Ga2BSbP2 (P1)

This crystal was built from InP (F-43m) by replacing 66.7% of the In by Ga in an ordered pattern, then replacing In by B, then replacing 33.3% of the P by Sb in an ordered pattern.

We optimised the atoms and lattice with plane-wave LDA. We then ran the hybrid HSEsol on the result. For comparison we relaxed it with the machine-learned potential PET-MAD-S 1.6.

Computing times, on virtual CPUs of a shared Intel Xeon (Granite Rapids) server
Method | k-points | One run
LDA | 5×5×4 | 4.2 min on 1 CPU
r2SCAN | 5×5×4 | 3.9 min on 1 CPU
HSEsol | 3×3×2 | 7.9 min on 2 CPUs
PET-MAD-S 1.6 | n/a | under 1 s on 1 CPU
One run is the wall time to compute the 12-atom cell from scratch, at fixed geometry with those k-points, plus any analysis of its bands, orbitals and charges, which differs between methods.

The HSEsol k-mesh misses a band edge, which was reached by a step of 0.26 eV along the LDA bands. The formation energy's elemental references include orthorhombic P.

The crystal is triclinic (P1). Its primitive cell in POSCAR format:
Ga2BSbP2
1.0
5.3351 2.5809 -2.6594
-2.6658 2.6439 5.3846
2.6305 -5.1441 2.6035
Sb P Ga B
2 4 4 2
Direct
0.1519 0.1552 0.3955
0.3147 0.9281 0.8922
0.9989 0.3401 0.896
0.7502 0.4703 0.3945
0.5895 0.6219 0.8451
0.4574 0.7413 0.3436
0.9731 0.997 0.9765
0.7978 0.1707 0.5091
0.6906 0.375 0.011
0.1634 0.787 0.4752
0.5137 0.5306 0.5074
0.3488 0.6328 0.0041

B has 3 P at 1.97 to 2.04 and 1 Sb at 2.27 Å.

At 0 K, PET-MAD-S 1.6 finds no imaginary vibration at the zone centre. Its LDA energy of mixing from Ga2BP3 and Ga2BSb3 in the Cc structure is +58 meV/atom.

Property | Method and value
Band gap (eV) | LDA gives 0.26, HSEsol gives 0.87
Formation energy (eV/atom) | LDA gives −0.125, PET-MAD-S 1.6 gives −0.182
Volume per atom (Å³) | LDA gives 18.42, PET-MAD-S 1.6 gives 19.05
Bulk modulus (GPa) | PET-MAD-S 1.6 gives 85